Relaxed structures: Nb3V2C2N3

One point defect at a time was put into Nb3V2C2N3: C vacancy (next to 3 Nb and 3 V); V vacancy (next to 3 C and 3 N); V-on-Nb antisite (site 3 of 3). The perfect cell has 40 atoms. Its lattice was held, and the atoms relaxed.

A neutral C vacancy (next to 3 Nb and 3 V) in Nb3V2C2N3 (P3m1), 40-atom cell, relaxed in r2SCAN:
{"group": "P3m1", "cell": {"a": 5.835, "c": 13.872}, "sites": [["C", "1a", 0, 0, 0.1953], ["C", "3d", 0.0021, 0.5011, 0.6139], ["C", "3d", 0.5, 0.0001, 0.1955], ["N", "1a", 0, 0, 0.4042], ["N", "1a", 0, 0, 0.7937], ["N", "1a", 0, 0, 0.9838], ["N", "3d", 0.0021, 0.5011, 0.4047], ["N", "3d", 0.0037, 0.5018, 0.8027], ["N", "3d", 0.5001, 0.0001, 0.9856], ["Nb", "1c", "2/3", "1/3", 0.0928], ["Nb", "1c", "2/3", "1/3", 0.2983], ["Nb", "1c", "2/3", "1/3", 0.509], ["Nb", "3d", 0.1663, 0.3327, 0.2986], ["Nb", "3d", 0.1666, 0.3333, 0.0924], ["Nb", "3d", 0.1678, 0.3357, 0.5073], ["V", "1c", "2/3", "1/3", 0.7058], ["V", "1c", "2/3", "1/3", 0.8948], ["V", "3d", 0.1668, 0.3335, 0.8936], ["V", "3d", 0.1751, 0.3501, 0.7084]]}

A neutral C vacancy (next to 3 Nb and 3 V) in Nb3V2C2N3 (P3m1), 40-atom cell, relaxed in PBEsol:
{"group": "P3m1", "cell": {"a": 5.791, "c": 13.806}, "sites": [["C", "1a", 0, 0, 0.1953], ["C", "3d", 0.0025, 0.5013, 0.6137], ["C", "3d", 0.5001, 0.0001, 0.1955], ["N", "1a", 0, 0, 0.4044], ["N", "1a", 0, 0, 0.7945], ["N", "1a", 0, 0, 0.9841], ["N", "3d", 0.0023, 0.5012, 0.4047], ["N", "3d", 0.0035, 0.5018, 0.8024], ["N", "3d", 0.5001, 0.0002, 0.9855], ["Nb", "1c", "2/3", "1/3", 0.0925], ["Nb", "1c", "2/3", "1/3", 0.2987], ["Nb", "1c", "2/3", "1/3", 0.5088], ["Nb", "3d", 0.1663, 0.3327, 0.299], ["Nb", "3d", 0.1666, 0.3333, 0.092], ["Nb", "3d", 0.1677, 0.3354, 0.5073], ["V", "1c", "2/3", "1/3", 0.7064], ["V", "1c", "2/3", "1/3", 0.8947], ["V", "3d", 0.1666, 0.3332, 0.8936], ["V", "3d", 0.1736, 0.3473, 0.7084]]}

A neutral V vacancy (next to 3 C and 3 N) in Nb3V2C2N3 (P3m1), 40-atom cell, relaxed in r2SCAN:
{"group": "P3m1", "cell": {"a": 5.835, "c": 13.872}, "sites": [["C", "1b", "1/3", "2/3", 0.1954], ["C", "1b", "1/3", "2/3", 0.6172], ["C", "3d", 0.3319, 0.1659, 0.1953], ["C", "3d", 0.3655, 0.1827, 0.611], ["N", "1b", "1/3", "2/3", 0.4007], ["N", "1b", "1/3", "2/3", 0.8028], ["N", "1b", "1/3", "2/3", 0.9868], ["N", "3d", 0.3316, 0.1658, 0.9841], ["N", "3d", 0.3316, 0.1658, 0.4063], ["N", "3d", 0.3584, 0.1792, 0.8059], ["Nb", "1a", 0, 0, 0.0909], ["Nb", "1a", 0, 0, 0.3008], ["Nb", "1a", 0, 0, 0.5187], ["Nb", "3d", 0.0043, 0.5022, 0.5086], ["Nb", "3d", 0.5, 0, 0.092], ["Nb", "3d", 0.5002, 0.0005, 0.2987], ["V", "1a", 0, 0, 0.885], ["V", "3d", 0.5005, 0.0009, 0.892], ["V", "3d", 0.5105, 0.021, 0.7048]]}

A neutral V vacancy (next to 3 C and 3 N) in Nb3V2C2N3 (P3m1), 40-atom cell, relaxed in PBEsol:
{"group": "P3m1", "cell": {"a": 5.791, "c": 13.806}, "sites": [["C", "1b", "1/3", "2/3", 0.1955], ["C", "1b", "1/3", "2/3", 0.617], ["C", "3d", 0.3317, 0.1659, 0.1953], ["C", "3d", 0.3658, 0.1829, 0.6111], ["N", "1b", "1/3", "2/3", 0.4008], ["N", "1b", "1/3", "2/3", 0.8023], ["N", "1b", "1/3", "2/3", 0.9867], ["N", "3d", 0.3311, 0.1656, 0.4063], ["N", "3d", 0.3313, 0.1656, 0.984], ["N", "3d", 0.3579, 0.1789, 0.8057], ["Nb", "1a", 0, 0, 0.0906], ["Nb", "1a", 0, 0, 0.301], ["Nb", "1a", 0, 0, 0.518], ["Nb", "3d", 0, 0.5, 0.0917], ["Nb", "3d", 0.004, 0.502, 0.5084], ["Nb", "3d", 0.5002, 0.0004, 0.2991], ["V", "1a", 0, 0, 0.885], ["V", "3d", 0.5007, 0.0014, 0.8922], ["V", "3d", 0.5096, 0.0191, 0.7053]]}

A neutral V-on-Nb antisite (site 3 of 3) in Nb3V2C2N3 (P3m1), 40-atom cell, relaxed in r2SCAN:
{"group": "P3m1", "cell": {"a": 5.835, "c": 13.872}, "sites": [["C", "1b", "1/3", "2/3", 0.196], ["C", "1b", "1/3", "2/3", 0.6142], ["C", "3d", 0.3269, 0.1634, 0.6115], ["C", "3d", 0.3326, 0.1663, 0.1964], ["N", "1b", "1/3", "2/3", 0.4046], ["N", "1b", "1/3", "2/3", 0.8017], ["N", "1b", "1/3", "2/3", 0.9854], ["N", "3d", 0.3294, 0.1647, 0.4067], ["N", "3d", 0.3332, 0.1666, 0.9852], ["N", "3d", 0.3335, 0.1668, 0.8014], ["Nb", "1a", 0, 0, 0.0932], ["Nb", "1a", 0, 0, 0.3017], ["Nb", "3d", 0.0002, 0.5001, 0.2996], ["Nb", "3d", 0.5001, 0.0001, 0.0929], ["Nb", "3d", 0.5005, 0.0011, 0.5088], ["V", "1a", 0, 0, 0.5094], ["V", "1a", 0, 0, 0.7015], ["V", "1a", 0, 0, 0.8925], ["V", "3d", 0.0016, 0.5008, 0.7045], ["V", "3d", 0.5003, 0.0006, 0.8929]]}

A neutral V-on-Nb antisite (site 3 of 3) in Nb3V2C2N3 (P3m1), 40-atom cell, relaxed in PBEsol:
{"group": "P3m1", "cell": {"a": 5.791, "c": 13.806}, "sites": [["C", "1b", "1/3", "2/3", 0.1961], ["C", "1b", "1/3", "2/3", 0.614], ["C", "3d", 0.3262, 0.1631, 0.6112], ["C", "3d", 0.3327, 0.1663, 0.1963], ["N", "1b", "1/3", "2/3", 0.4045], ["N", "1b", "1/3", "2/3", 0.8014], ["N", "1b", "1/3", "2/3", 0.9854], ["N", "3d", 0.3288, 0.1644, 0.4067], ["N", "3d", 0.3333, 0.1666, 0.9852], ["N", "3d", 0.3335, 0.1667, 0.8012], ["Nb", "1a", 0, 0, 0.0928], ["Nb", "1a", 0, 0, 0.3019], ["Nb", "3d", 0.0001, 0.5001, 0.3], ["Nb", "3d", 0.5001, 0.0001, 0.0926], ["Nb", "3d", 0.5003, 0.0007, 0.5086], ["V", "1a", 0, 0, 0.5089], ["V", "1a", 0, 0, 0.7026], ["V", "1a", 0, 0, 0.8927], ["V", "3d", 0.001, 0.5005, 0.7049], ["V", "3d", 0.5002, 0.0004, 0.8931]]}
